Trigonal HfTi4NbN6 from first principles

This crystal was built from HfTi4VN6 (P3m1; itself made from TiN by substitution) by replacing V by Nb.

How was it computed?
We optimised the atoms and lattice with plane-wave r2SCAN in VASP, keeping the symmetry. For comparison we relaxed it with PBEsol (VASP), the machine-learned potential SevenNet-l3i5 and LAK (VASP).

Computing times, on virtual CPUs of a shared Intel Xeon server
Method | k-points | One run
r2SCAN (VASP) | 12×12×2 | not given
r2SCAN (GPAW) | 12×12×2 | 5.4 min on 8 CPUs
PBEsol (VASP) | 12×12×2 | not given
LAK (VASP) | 12×12×2 | not given
SevenNet-l3i5 | n/a | under 1 s on 1 CPU
One run is the wall time to compute the 12-atom cell from scratch, at fixed geometry with those k-points, plus any analysis of its bands, orbitals and charges, which differs between methods.

The density of states is a broadened average over interpolated bands, and can be 20% or more from the value at the Fermi level itself.

What does the calculation predict?
Formation energy (eV/atom): r2SCAN gives −1.833, PBEsol gives −1.824, SevenNet-l3i5 gives −1.622, LAK gives −1.655
Volume per atom (Å³): r2SCAN gives 10.08, PBEsol gives 9.86, SevenNet-l3i5 gives 10.20, LAK gives 10.40
Bulk modulus (GPa): SevenNet-l3i5 gives 273
Density of states within 0.4 eV of E_F (states/eV per atom): r2SCAN gives 0.41, PBEsol gives 0.41, LAK gives 0.43

It has no band gap in r2SCAN, and the states at the Fermi level are mainly Ti d.

What is known of its stability?
At 0 K, SevenNet-l3i5 finds it unstable, with imaginary vibration in a supercell of 48 atoms (down to 71i cm⁻¹).

Where are the atoms?
The crystal is trigonal (P3m1). Its primitive cell in fractional coordinates:
a, b, c = 3.052, 3.052, 14.996 Å; α, β, γ = 90°, 90°, 120°
N 0.6667 0.3333 0.0806
N 0 0 0.2586
N 0.3333 0.6667 0.4184
N 0.6667 0.3333 0.58
N 0 0 0.7427
N 0.3333 0.6667 0.9194
Ti 0 0 0.0028
Ti 0.6667 0.3333 0.3375
Ti 0 0 0.5001
Ti 0.3333 0.6667 0.6597
Nb 0.3333 0.6667 0.1694
Hf 0.6667 0.3333 0.8309